La3Ir8Ni (P63/mmc)

The starting structure is that of CeIr3 (P63/mmc), with the Ir on one of its sites replaced by Ni, and Ce replaced by La.

Method
VASP relaxed the atoms and the lattice in PBE, with PBE PAW potentials (Ni_pv, La, Ir), a 520 eV cutoff, Gaussian smearing of 0.1 eV and 6×6×2 k-points along the computed cell's own vectors. The spins are collinear and spin–orbit coupling is left out, so no moment has an orbital part. An atom's moment is the part within a sphere round it, so the atoms' moments needn't add up to the cell's.

Computing times, on virtual CPUs of a shared server
Method | k-points | Work | Runs | Total CPU time
PBE (VASP) | 6×6×2 | 1 cell of 24 atoms, relaxed | 3 | 6.1 h
A total includes any relaxation, mostly from another method's geometry, and further runs for band edges, spin states, other properties or references, whose cells and meshes can differ.

The PBE formation energy is against the pure elements, each relaxed by the same method, and has no fitted corrections. In a test on known compounds, such values lay typically 0.05 eV per atom from measured enthalpies, and over 0.18 in one case of ten. It doesn't show whether the crystal is stable against other compounds.

Results
Net spin moment of the 24-atom cell: PBE gives 0.00 μB
Formation energy: PBE gives −0.562 eV/atom
Volume: PBE gives 18.42 Å³ per atom

In PBE the state given has no atom with a moment of 0.1 μB or more, and no gap or one of under 0.1 eV. Its spins started with sizes of 1.5 μB on Ni. The crystal was first relaxed from a start with parallel spins, and one other pattern of signs was then tried at that geometry. That ended with much the same moments as the first. An order that wasn't tried may lie lower. The relaxation kept the symmetry of the atoms and their starting spins. Any distortions of under 0.02 Å were then averaged out.

Structure
The crystal is hexagonal (P63/mmc). Its 24-atom cell in fractional coordinates:
a, b, c = 5.394, 5.394, 17.548 Å; α, β, γ = 90°, 90°, 120°
Ni 0 0 0.75
Ni 0 0 0.25
La 0.6667 0.3333 0.46
La 0.3333 0.6667 0.54
La 0.3333 0.6667 0.96
La 0.6667 0.3333 0.04
La 0.6667 0.3333 0.25
La 0.3333 0.6667 0.75
Ir 0.8352 0.6705 0.8692
Ir 0.3295 0.1648 0.8692
Ir 0.8352 0.1648 0.8692
Ir 0.1648 0.3295 0.1308
Ir 0.6705 0.8352 0.1308
Ir 0.1648 0.8352 0.1308
Ir 0.1648 0.3295 0.3692
Ir 0.6705 0.8352 0.3692
Ir 0.1648 0.8352 0.3692
Ir 0.8352 0.6705 0.6308
Ir 0.3295 0.1648 0.6308
Ir 0.8352 0.1648 0.6308
Ir 0.6667 0.3333 0.75
Ir 0.3333 0.6667 0.25
Ir 0 0 0
Ir 0 0 0.5

Spin moments in μB, in the same order of atoms:
PBE: 0.00 0.00 0.00 0.00 0.00 0.00 0.00 0.00 0.00 0.00 0.00 0.00 0.00 0.00 0.00 0.00 0.00 0.00 0.00 0.00 0.00 0.00 0.00 0.00